Relaxed structures: Ba3V2O8

In Ba3V2O8, every V atom was replaced by P, As or Nb. Each began in the structure of Ba3V2O8, and the atoms and the lattice relaxed within its symmetry.

Ba3V2O8 (R-3m), relaxed in r2SCAN+D3(BJ):
{"group": "R-3m", "cell": {"a": 5.76, "c": 21.29}, "sites": [["Ba", "3a", 0, 0, 0], ["Ba", "6c", 0, 0, 0.205], ["O", "6c", 0, 0, 0.3275], ["O", "18h", 0.0103, 0.5051, 0.2323], ["V", "6c", 0, 0, 0.4072]]}

Ba3P2O8 (R-3m), relaxed in r2SCAN:
{"group": "R-3m", "cell": {"a": 5.613, "c": 21.063}, "sites": [["Ba", "3a", 0, 0, 0], ["Ba", "6c", 0, 0, 0.2088], ["O", "6c", 0, 0, 0.3345], ["O", "18h", 0.0332, 0.5166, 0.2341], ["P", "6c", 0, 0, 0.4075]]}

Ba3As2O8 (R-3m), relaxed in r2SCAN:
{"group": "R-3m", "cell": {"a": 5.783, "c": 21.29}, "sites": [["As", "6c", 0, 0, 0.4071], ["Ba", "3a", 0, 0, 0], ["Ba", "6c", 0, 0, 0.2061], ["O", "6c", 0, 0, 0.3279], ["O", "18h", 0.0143, 0.5071, 0.2326]]}

Ba3As2O8 (R-3m), relaxed in r2SCAN+D3(BJ):
{"group": "R-3m", "cell": {"a": 5.755, "c": 21.227}, "sites": [["As", "6c", 0, 0, 0.4071], ["Ba", "3a", 0, 0, 0], ["Ba", "6c", 0, 0, 0.2059], ["O", "6c", 0, 0, 0.3277], ["O", "18h", 0.0132, 0.5066, 0.2325]]}

Ba3As2O8 (R-3m), held on the lattice of Ba3V2O8, relaxed in r2SCAN (doubtful: two programs disagree under PBEsol):
{"group": "R-3m", "cell": {"a": 5.79, "c": 21.346}, "sites": [["As", "6c", 0, 0, 0.407], ["Ba", "3a", 0, 0, 0], ["Ba", "6c", 0, 0, 0.2063], ["O", "6c", 0, 0, 0.328], ["O", "18h", 0.0145, 0.5073, 0.2327]]}

Ba3As2O8 (R-3m), held on the lattice of Ba3V2O8, relaxed in PBEsol (doubtful: two programs disagree under PBEsol):
{"group": "R-3m", "cell": {"a": 5.736, "c": 21.159}, "sites": [["As", "6c", 0, 0, 0.4071], ["Ba", "3a", 0, 0, 0], ["Ba", "6c", 0, 0, 0.206], ["O", "6c", 0, 0, 0.3269], ["O", "18h", 0.0099, 0.5049, 0.2323]]}
